Monoclinic PdAg2F5 from first principles

The starting structure is a calculated one from the Alexandria database (agm005865561).

Method
The geometry is from PBEsol (our DFT code, 420 eV cutoff) under symmetry constraints. Values from the machine-learned potential SevenNet-l3i5+D3(BJ) follow a separate relaxation.

Computing times, on virtual CPUs of a shared AMD EPYC server
Method | k-points | One run
PBEsol (our DFT code) | 6×6×4 | 77 s on 1 CPU
r2SCAN (VASP) | 6×6×4 | not given
HSE06 (VASP) | 3×3×2 | not given
SevenNet-l3i5+D3(BJ) | n/a | under 1 s on 1 CPU
One run is the wall time to compute the 16-atom cell from scratch, at fixed geometry with those k-points, plus any analysis of its bands, orbitals and charges, which differs between methods.

Structure
The crystal is monoclinic (C2/c). Its primitive cell in POSCAR format:
PdAg2F5
1.0
5.4347 -2.7407 -0.0431
5.4347 2.7407 -0.0431
-3.0876 0 7.6167
F Pd Ag
10 2 4
Direct
0.9064 0.0936 0.25
0.0936 0.9064 0.75
0.8679 0.3923 0.037
0.1321 0.6077 0.963
0.6077 0.1321 0.463
0.3923 0.8679 0.537
0.9168 0.3796 0.6022
0.0832 0.6204 0.3978
0.6204 0.0832 0.8978
0.3796 0.9168 0.1022
0 0 0
0 0 0.5
0.664 0.62 0.3178
0.336 0.38 0.6822
0.38 0.336 0.1822
0.62 0.664 0.8178

Properties
Property | PBEsol | SevenNet-l3i5+D3(BJ)
Formation energy (eV/atom) | −1.105 | −1.165
Volume per atom (Å³) | 14.14 | 14.65
Bulk modulus (GPa) | 55 | 62
Shear modulus (GPa) | 11 | 11
Debye temperature from elasticity (K) | 187 | 190
Highest TO phonon at Γ (cm⁻¹) | 524 | 443

It has no band gap in PBEsol. The hybrid HISS in our DFT code has no result, as its electronic state failed the program's own checks. The hybrid HSE06 in our DFT code has no result, as its electronic state failed the program's own checks.

Stability
At 0 K, PBEsol finds it unstable, with imaginary vibration at the zone centre (down to 42i cm⁻¹).